Relaxed structures: SnSi4C5

One point defect at a time was put into SnSi4C5: C vacancy (site 4 of 5); Sn-on-C antisite (site 5 of 5); Si vacancy (site 1 of 4). The perfect cell has 30 atoms. Its lattice was held, and the atoms relaxed.

A neutral C vacancy (site 4 of 5) in SnSi4C5 (P3m1), 30-atom cell, spin-polarized, relaxed in PBE (GPAW):
{"group": "P31m", "cell": {"a": 5.538, "c": 13.159}, "sites": [["C", "1a", 0, 0, 0.9495], ["C", "2b", "1/3", "2/3", 0.5643], ["C", "2b", "1/3", "2/3", 0.9497], ["C", "3c", 0, 0.3338, 0.757], ["C", "3c", 0, 0.3343, 0.1417], ["C", "3c", 0, 0.6743, 0.3303], ["Si", "1a", 0, 0, 0.8042], ["Si", "2b", "1/3", "2/3", 0.8048], ["Si", "3c", 0, 0.3335, 0.9973], ["Si", "3c", 0, 0.3449, 0.6121], ["Si", "3c", 0, 0.6697, 0.1893], ["Sn", "1a", 0, 0, 0.414], ["Sn", "2b", "1/3", "2/3", 0.3967]]}

A neutral Sn-on-C antisite (site 5 of 5) in SnSi4C5 (P3m1), 30-atom cell, relaxed in PBE (GPAW):
{"group": "P31m", "cell": {"a": 5.538, "c": 13.159}, "sites": [["C", "1a", 0, 0, 0.1397], ["C", "2b", "1/3", "2/3", 0.1474], ["C", "2b", "1/3", "2/3", 0.7555], ["C", "3c", 0, 0.328, 0.3276], ["C", "3c", 0, 0.6511, 0.9582], ["C", "3c", 0, 0.6584, 0.5589], ["Si", "1a", 0, 0, 0.5853], ["Si", "1a", 0, 0, 0.9959], ["Si", "2b", "1/3", "2/3", 0.0066], ["Si", "2b", "1/3", "2/3", 0.6088], ["Si", "3c", 0, 0.3307, 0.1889], ["Si", "3c", 0, 0.5949, 0.8151], ["Sn", "1a", 0, 0, 0.7626], ["Sn", "3c", 0, 0.6608, 0.3945]]}

A neutral Si vacancy (site 1 of 4) in SnSi4C5 (P3m1), 30-atom cell, spin-polarized, relaxed in PBE (GPAW):
{"group": "P31m", "cell": {"a": 5.538, "c": 13.159}, "sites": [["C", "1a", 0, 0, 0.5752], ["C", "1a", 0, 0, 0.9647], ["C", "2b", "1/3", "2/3", 0.5629], ["C", "2b", "1/3", "2/3", 0.9519], ["C", "3c", 0, 0.3347, 0.142], ["C", "3c", 0, 0.4042, 0.7512], ["C", "3c", 0, 0.6703, 0.3289], ["Si", "2b", "1/3", "2/3", 0.8089], ["Si", "3c", 0, 0.3338, 0.996], ["Si", "3c", 0, 0.3416, 0.613], ["Si", "3c", 0, 0.669, 0.1875], ["Sn", "1a", 0, 0, 0.405], ["Sn", "2b", "1/3", "2/3", 0.3984]]}
